Relaxed structures: KAgRuCl6

The amount of Se in KAgRuCl6 was varied, by putting it in place of one Cl atom in cells of 27 and 9 atoms. In each cell the atoms and the lattice relaxed.

KAgRuCl6 (P312), spin-polarized, relaxed in r2SCAN:
{"group": "P312", "cell": {"a": 6.673, "c": 6.628}, "sites": [["Ag", "1d", "1/3", "2/3", 0.5], ["Cl", "6l", 0.3837, 0.0415, 0.702], ["K", "1a", 0, 0, 0], ["Ru", "1f", "2/3", "1/3", 0.5]]}

KAgRuCl6 (P312), spin-polarized, relaxed in HSE03:
{"group": "P312", "cell": {"a": 6.805, "c": 6.656}, "sites": [["Ag", "1d", "1/3", "2/3", 0.5], ["Cl", "6l", 0.3916, 0.0483, 0.7013], ["K", "1a", 0, 0, 0], ["Ru", "1f", "2/3", "1/3", 0.5]]}

KAgRuCl6 (P312), spin-polarized, relaxed in HSE06:
{"group": "P312", "cell": {"a": 6.804, "c": 6.656}, "sites": [["Ag", "1d", "1/3", "2/3", 0.5], ["Cl", "6l", 0.3917, 0.0485, 0.7012], ["K", "1a", 0, 0, 0], ["Ru", "1f", "2/3", "1/3", 0.5]]}

Se substituting for Cl in KAgRuCl6 (P312), 5.56% Se, spin-polarized, relaxed in r2SCAN:
27
Lattice="3.4375 5.8363 -6.7624 3.3834 -5.7362 -6.7029 -6.4907 0.0033 -6.5679" pbc="T T T"
K 0.412 0.112 -19.92
Se 2.714 0.106 -15.541
Cl -0.927 -2.023 -15.448
Cl -1.082 2.099 -15.357
K 0.016 -0.042 -13.309
Cl 4.302 0.32 -11.503
Cl 1.477 2.058 -11.422
Cl -1.833 -3.571 -11.287
Cl 1.119 -2.088 -11.273
Cl -1.951 3.642 -11.186
Cl -1.915 0.321 -10.956
Ag 3.4 -1.916 -10.23
Ru 3.465 2.019 -10.125
Ag 0.285 3.872 -10.078
Ru 0.115 -4 -10.029
Ru -3.063 2.03 -9.879
Ag -3.11 -1.782 -9.751
Cl 2.177 -4.071 -8.93
Cl 2.476 3.738 -8.797
Cl 2.587 0.413 -8.723
Cl -4.143 0.353 -8.622
Cl -0.747 -2.486 -8.41
Cl -1.408 2.287 -8.28
K 0.092 0.023 -6.745
Cl -2.532 0.292 -5.037
Cl 1.699 1.962 -4.903
Cl 0.996 -2.22 -4.724

Se substituting for Cl in KAgRuCl6 (P312), 5.56% Se, spin-polarized, relaxed in PBEsol:
27
Lattice="3.3431 5.6602 -6.7566 3.3518 -5.6465 -6.7379 -6.4458 0.0148 -6.62" pbc="T T T"
Se 2.654 0.028 -15.573
Cl -0.995 -2.073 -15.473
Cl -1.115 1.99 -15.446
K -0.04 -0.063 -13.36
K -3.069 -5.606 -13.294
Cl -1.875 -3.563 -11.351
Cl 4.217 0.155 -11.442
Cl 1.447 1.94 -11.422
Cl 1.052 -2.077 -11.344
Cl -2.026 3.652 -11.105
Cl -1.947 0.343 -11.012
Ag 3.29 -1.945 -10.2
Ru 0.057 -3.927 -10.118
Ru 3.42 1.895 -10.137
Ag 0.243 3.714 -10.078
Ag -3.092 -1.772 -9.903
Ru -3.101 1.999 -9.898
Cl 2.144 -3.983 -9.033
Cl 2.462 3.633 -8.901
Cl -4.136 0.278 -8.722
Cl 2.505 0.323 -8.719
Cl -0.805 -2.37 -8.569
Cl -1.416 2.196 -8.332
K 0.073 -0.006 -6.711
Cl -2.539 0.267 -5.062
Cl 1.634 1.952 -4.863
Cl 1.102 -2.241 -4.778

Se substituting for Cl in KAgRuCl6 (P312), 16.7% Se, spin-polarized, relaxed in r2SCAN:
9
Lattice="6.3194 0.107 -0.9052 -3.0556 5.69 0.331 -0.8812 -0.1073 7.3158" pbc="T T T"
K 2.706 5.693 -0.255
Cl 3.542 0.344 1.507
Cl 3.783 3.671 1.802
Cl 0.824 2.144 1.885
Ru 2.784 1.793 3.208
Ag -0.267 3.781 3.57
Se 1.922 0.165 4.491
Cl 1.986 3.58 4.628
Cl -1.43 1.694 5.225

Se substituting for Cl in KAgRuCl6 (P312), 16.7% Se, spin-polarized, relaxed in PBEsol:
9
Lattice="6.1962 0.124 -0.9379 -2.9799 5.6446 0.3438 -0.91 -0.1139 7.2598" pbc="T T T"
K 2.673 5.675 -0.249
Cl 3.403 0.344 1.448
Cl 3.692 3.632 1.798
Cl 0.776 2.185 1.855
Ru 2.723 1.799 3.144
Ag -0.259 3.762 3.582
Se 1.811 0.183 4.414
Cl 1.976 3.556 4.581
Cl -1.374 1.607 5.152

Se substituting for Cl in KAgRuCl6 (P312), 16.7% Se, spin-polarized, relaxed in HSE03:
9
Lattice="6.516 0.1045 -0.8036 -3.1573 5.7063 0.2654 -0.7921 -0.1278 7.3049" pbc="T T T"
K 2.87 5.708 -0.196
Cl 3.736 0.365 1.575
Cl 0.996 2.137 1.87
Cl 3.988 3.679 1.885
Ru 2.911 1.796 3.236
Ag -0.238 3.744 3.529
Cl 4.962 1.812 4.431
Se 2.049 0.159 4.5
Cl 2.024 3.542 4.631

Se substituting for Cl in KAgRuCl6 (P312), 16.7% Se, spin-polarized, relaxed in HSE06:
9
Lattice="6.522 0.1002 -0.7961 -3.1638 5.6977 0.2635 -0.7841 -0.1248 7.3063" pbc="T T T"
K 2.87 5.695 -0.192
Cl 3.744 0.361 1.582
Cl 1.002 2.131 1.874
Cl 3.994 3.673 1.891
Ru 2.916 1.793 3.241
Ag -0.236 3.74 3.527
Cl 4.965 1.81 4.438
Se 2.056 0.156 4.505
Cl 2.028 3.534 4.636
